Relaxed structures: Co12Cu3Pd

In Co12Cu3Pd, every Cu atom was replaced by Ru or Ag. Each began in the structure of Co12Cu3Pd, and the atoms and the lattice relaxed within its symmetry.

Co12Cu3Pd (P-6m2), spin-polarized, relaxed in PBEsol (VASP):
{"group": "P-6m2", "cell": {"a": 4.96, "c": 8.124}, "sites": [["Co", "1b", 0, 0, 0.5], ["Co", "2i", "2/3", "1/3", 0.2592], ["Co", "3k", 0.5012, 0.0024, 0.5], ["Co", "6n", 0.1685, 0.337, 0.2619], ["Cu", "3j", 0.0005, 0.5002, 0], ["Pd", "1a", 0, 0, 0]]}

Co12Ag3Pd (P-6m2), held on the lattice of Co12Cu3Pd, spin-polarized, relaxed in PBEsol (VASP):
{"group": "P-6m2", "cell": {"a": 4.96, "c": 8.124}, "sites": [["Ag", "3j", 0.5, 0.0001, 0], ["Co", "1b", 0, 0, 0.5], ["Co", "2i", "2/3", "1/3", 0.2726], ["Co", "3k", 0.0008, 0.5004, 0.5], ["Co", "6n", 0.1658, 0.3315, 0.2701], ["Pd", "1a", 0, 0, 0]]}
